Relaxed structures: Nb2MoWSe8

In Nb2MoWSe8, a fraction x of the Nb atoms was replaced by Ta. Every composition used one cell of 12 atoms with 2 of these sites, and the atoms and the lattice relaxed.

TaNbMoWSe8 (Pm), relaxed in rev-vdW-DF2 (VASP):
{"group": "Pm", "cell": {"a": 5.859, "b": 3.381, "c": 12.951, "beta": 98.63}, "sites": [["Mo", "1a", 0.3325, 0, 0.9997], ["Nb", "1b", 0.3281, 0.5, 0.5008], ["Se", "1a", 0.122, 0, 0.3661], ["Se", "1a", 0.2115, 0, 0.635], ["Se", "1a", 0.6242, 0, 0.8708], ["Se", "1a", 0.7096, 0, 0.1285], ["Se", "1b", 0.1236, 0.5, 0.8706], ["Se", "1b", 0.2094, 0.5, 0.1286], ["Se", "1b", 0.623, 0.5, 0.3689], ["Se", "1b", 0.7104, 0.5, 0.6324], ["Ta", "1a", 0.8386, 0, 0.5008], ["W", "1b", 0.8345, 0.5, 0.9998]]}

Ta2MoWSe8 (Pm), relaxed in rev-vdW-DF2 (VASP):
{"group": "Pm", "cell": {"a": 5.856, "b": 3.383, "c": 12.973, "beta": 98.58}, "sites": [["Mo", "1a", 0.3323, 0, 0.9996], ["Se", "1a", 0.1229, 0, 0.3677], ["Se", "1a", 0.2109, 0, 0.6335], ["Se", "1a", 0.6243, 0, 0.871], ["Se", "1a", 0.7094, 0, 0.1282], ["Se", "1b", 0.1239, 0.5, 0.8708], ["Se", "1b", 0.2091, 0.5, 0.1284], ["Se", "1b", 0.6229, 0.5, 0.368], ["Se", "1b", 0.7108, 0.5, 0.6334], ["Ta", "1a", 0.8335, 0, 0.5009], ["Ta", "1b", 0.333, 0.5, 0.5008], ["W", "1b", 0.8344, 0.5, 0.9997]]}
